Relaxed structures: CrGa2S4

Sheets with different numbers of (0001) layers were taken from layered CrGa2S4, stacked as in the bulk. Each sheet stands free in vacuum, and its atoms and in-plane lattice relaxed.

CrGa2S4 (P-3m1), spin-polarized, relaxed in LDA (our DFT code) (doubtful):
{"group": "P-3m1", "cell": {"a": 3.543, "c": 11.831}, "sites": [["Cr", "1a", 0, 0, 0], ["Ga", "2d", "1/3", "2/3", 0.2851], ["S", "2d", "1/3", "2/3", 0.0972], ["S", "2d", "1/3", "2/3", 0.6272]]}

A sheet of CrGa2S4 (P-3m1), 1 layer, spin-polarized, relaxed in rVV10 (VASP):
7
Lattice="3.6701 0 0 -1.835 3.1784 0 0 0 22.1124" pbc="T T F"
S 0 2.119 6.523
Ga 1.835 1.059 7.555
S 1.835 1.059 9.847
Cr 0 0 11.056
S 0 2.119 12.265
Ga 0 2.119 14.558
S 1.835 1.059 15.59

A sheet of CrGa2S4 (P-3m1), 1 layer, spin-polarized, relaxed in LDA (our DFT code):
7
Lattice="3.5406 0 0 -1.7703 3.0663 0 0 0 22.1124" pbc="T T F"
S 0 2.044 6.647
Ga 1.77 1.022 7.685
S 1.77 1.022 9.904
Cr 0 0 11.056
S 0 2.044 12.208
Ga 0 2.044 14.428
S 1.77 1.022 15.466

A sheet of CrGa2S4 (P-3m1), 1 layer, spin-polarized, relaxed in r2SCAN+rVV10 (our DFT code) (doubtful):
7
Lattice="3.6643 0 0 -1.8321 3.1734 0 0 0 22.1124" pbc="T T F"
S 0 2.116 6.54
Ga 1.832 1.058 7.539
S 1.832 1.058 9.766
Cr 0 0 11.056
S 0 2.116 12.347
Ga 0 2.116 14.573
S 1.832 1.058 15.573
